Relaxed structures: Cd3ZnSTe3

One point defect at a time was put into Cd3ZnSTe3: Cd-on-Zn antisite; Te interstitial. The perfect cell has 32 atoms. Its lattice was held, and the atoms relaxed.

Cd3ZnSTe3 (R3m), relaxed in HSE06:
{"group": "R3m", "cell": {"a": 4.442, "c": 43.728}, "sites": [["Cd", "3a", 0, 0, 0.2539], ["Cd", "3a", 0, 0, 0.751], ["Cd", "3a", 0, 0, 0.9944], ["S", "3a", 0, 0, 0.312], ["Te", "3a", 0, 0, 0.0592], ["Te", "3a", 0, 0, 0.5622], ["Te", "3a", 0, 0, 0.8157], ["Zn", "3a", 0, 0, 0.5014]]}

A neutral Cd-on-Zn antisite in Cd3ZnSTe3 (R3m), 32-atom cell, relaxed in HSE06:
{"group": "R3m", "cell": {"a": 8.885, "c": 43.728}, "sites": [["Cd", "3a", 0, 0, 0.0019], ["Cd", "3a", 0, 0, 0.2512], ["Cd", "3a", 0, 0, 0.4944], ["Cd", "3a", 0, 0, 0.7539], ["Cd", "9b", 0.0011, 0.5005, 0.2502], ["Cd", "9b", 0.1667, 0.3334, 0.8277], ["Cd", "9b", 0.1689, 0.3379, 0.0879], ["S", "3a", 0, 0, 0.812], ["S", "9b", 0.1672, 0.3344, 0.1459], ["Te", "3a", 0, 0, 0.0658], ["Te", "3a", 0, 0, 0.3157], ["Te", "3a", 0, 0, 0.5586], ["Te", "9b", 0.0125, 0.5063, 0.3145], ["Te", "9b", 0.1667, 0.3335, 0.3954], ["Te", "9b", 0.167, 0.334, 0.8925], ["Zn", "9b", 0.0003, 0.5001, 0.0014]]}

A neutral Cd-on-Zn antisite in Cd3ZnSTe3 (R3m), 32-atom cell, relaxed in PBEsol:
{"group": "R3m", "cell": {"a": 8.782, "c": 43.225}, "sites": [["Cd", "3a", 0, 0, 0.0059], ["Cd", "3a", 0, 0, 0.2488], ["Cd", "3a", 0, 0, 0.4981], ["Cd", "3a", 0, 0, 0.746], ["Cd", "9b", 0.0051, 0.5025, 0.7453], ["Cd", "9b", 0.1667, 0.3334, 0.3392], ["Cd", "9b", 0.1672, 0.3344, 0.583], ["S", "3a", 0, 0, 0.6879], ["S", "9b", 0.0011, 0.5005, 0.6872], ["Te", "3a", 0, 0, 0.1842], ["Te", "3a", 0, 0, 0.4341], ["Te", "3a", 0, 0, 0.9415], ["Te", "9b", 0.0001, 0.5001, 0.4381], ["Te", "9b", 0.0006, 0.5003, 0.941], ["Te", "9b", 0.1733, 0.3465, 0.5187], ["Zn", "9b", 0.167, 0.334, 0.832]]}

A neutral Cd-on-Zn antisite in Cd3ZnSTe3 (R3m), 32-atom cell, relaxed in r2SCAN:
{"group": "R3m", "cell": {"a": 8.866, "c": 43.653}, "sites": [["Cd", "3a", 0, 0, 0.2539], ["Cd", "3a", 0, 0, 0.502], ["Cd", "3a", 0, 0, 0.7513], ["Cd", "3a", 0, 0, 0.9942], ["Cd", "9b", 0, 0.5, 0.9942], ["Cd", "9b", 0.0011, 0.5005, 0.7504], ["Cd", "9b", 0.1693, 0.3386, 0.588], ["S", "3a", 0, 0, 0.312], ["S", "9b", 0.1673, 0.3345, 0.646], ["Te", "3a", 0, 0, 0.0585], ["Te", "3a", 0, 0, 0.566], ["Te", "3a", 0, 0, 0.8159], ["Te", "9b", 0.0133, 0.5067, 0.8147], ["Te", "9b", 0.1667, 0.3334, 0.8952], ["Te", "9b", 0.1669, 0.3339, 0.3924], ["Zn", "9b", 0.0004, 0.5002, 0.5013]]}

A neutral Te interstitial in Cd3ZnSTe3 (R3m), 32-atom cell, relaxed in HSE06:
33
Lattice="8.8849 0 0 4.4424 -7.6945 0 -4.4424 2.5648 -14.5759" pbc="T T T"
Cd 4.293 -5.04 -14.285
Cd 6.487 -1.243 -14.284
Cd 8.662 -5.031 -14.238
S -0.255 0.118 -13.725
S 6.513 -3.79 -13.591
S 2.053 -4.25 -13.339
Te 3.145 -1.846 -13.305
S 4.681 0.302 -13.339
Cd 0.97 -0.59 -11.573
Cd 6.579 -3.828 -11.031
Cd 2.252 -4.256 -10.758
Cd 4.787 0.133 -10.759
Te 0.06 -2.716 -10.013
Te -1.611 0.9 -9.982
Te 2.356 1.262 -10.013
Te 4.39 -2.564 -9.903
Zn -2.187 1.233 -7.484
Zn 0.014 -2.57 -7.352
Zn 2.207 1.228 -7.352
Zn 4.485 -2.619 -7.291
Te 8.919 -5.179 -6.617
Te 4.418 -5.192 -6.544
Te 2.23 -1.317 -6.485
Te 6.68 -1.275 -6.544
Cd 4.181 -5.212 -3.776
Cd 8.887 -5.16 -3.802
Cd 6.579 -1.058 -3.776
Cd 2.13 -1.259 -3.682
Te 6.516 -3.791 -3.199
Te 2.096 -3.821 -2.555
Te 4.331 0.051 -2.555
Te -0.077 0.015 -2.502
Cd 5.895 -3.433 -0.633

A neutral Te interstitial in Cd3ZnSTe3 (R3m), 32-atom cell, relaxed in PBEsol:
33
Lattice="8.7817 0 0 4.3909 -7.6052 0 -4.3909 2.5351 -14.4083" pbc="T T T"
Cd 4.24 -4.996 -14.108
Cd 8.528 -4.951 -14.058
Cd 6.425 -1.214 -14.106
S -0.226 0.104 -13.566
S 6.409 -3.727 -13.427
S 2.016 -4.225 -13.168
S 4.649 0.329 -13.163
Te 3.135 -1.833 -13.148
Cd 1.041 -0.628 -11.463
Cd 6.46 -3.757 -10.891
Cd 2.204 -4.254 -10.611
Cd 4.76 0.175 -10.604
Te 0.046 -2.688 -9.895
Te -1.507 0.842 -9.881
Te 2.325 1.264 -9.893
Te 4.286 -2.504 -9.784
Zn -2.165 1.22 -7.428
Zn 0.002 -2.536 -7.264
Zn 2.17 1.221 -7.262
Zn 4.427 -2.587 -7.2
Te 8.817 -5.121 -6.57
Te 4.352 -5.131 -6.473
Te 6.593 -1.25 -6.475
Te 2.197 -1.299 -6.422
Cd 8.791 -5.106 -3.781
Cd 4.106 -5.17 -3.726
Cd 2.108 -1.248 -3.651
Cd 6.501 -1.025 -3.729
Te 6.434 -3.75 -3.222
Te 2.061 -3.772 -2.513
Te -0.068 0.004 -2.452
Te 4.272 0.055 -2.515
Cd 5.853 -3.405 -0.66

A neutral Te interstitial in Cd3ZnSTe3 (R3m), 32-atom cell, relaxed in r2SCAN:
33
Lattice="8.8657 0 0 4.4329 -7.6779 0 -4.4329 2.5593 -14.5511" pbc="T T T"
Cd 4.282 -5.03 -14.245
Cd 8.622 -5.008 -14.213
Cd 6.471 -1.238 -14.245
S -0.256 0.118 -13.692
S 6.489 -3.776 -13.555
S 2.032 -4.254 -13.313
Te 3.144 -1.845 -13.305
S 4.674 0.323 -13.313
Cd 1.009 -0.612 -11.568
Cd 6.555 -3.815 -10.996
Cd 2.241 -4.258 -10.731
Cd 4.785 0.143 -10.732
Te 0.058 -2.709 -9.985
Te -1.583 0.886 -9.974
Te 2.351 1.259 -9.985
Te 4.37 -2.552 -9.87
Zn -2.175 1.226 -7.49
Zn 0.016 -2.567 -7.336
Zn 4.478 -2.615 -7.272
Zn 2.206 1.226 -7.336
Te 8.91 -5.173 -6.622
Te 4.409 -5.183 -6.542
Te 2.227 -1.315 -6.479
Te 6.668 -1.271 -6.542
Cd 4.159 -5.205 -3.775
Cd 8.877 -5.154 -3.809
Cd 6.56 -1.044 -3.775
Cd 2.124 -1.256 -3.68
Te 6.503 -3.784 -3.217
Te 2.088 -3.81 -2.538
Te -0.078 0.014 -2.491
Te 4.317 0.054 -2.538
Cd 5.87 -3.419 -0.654
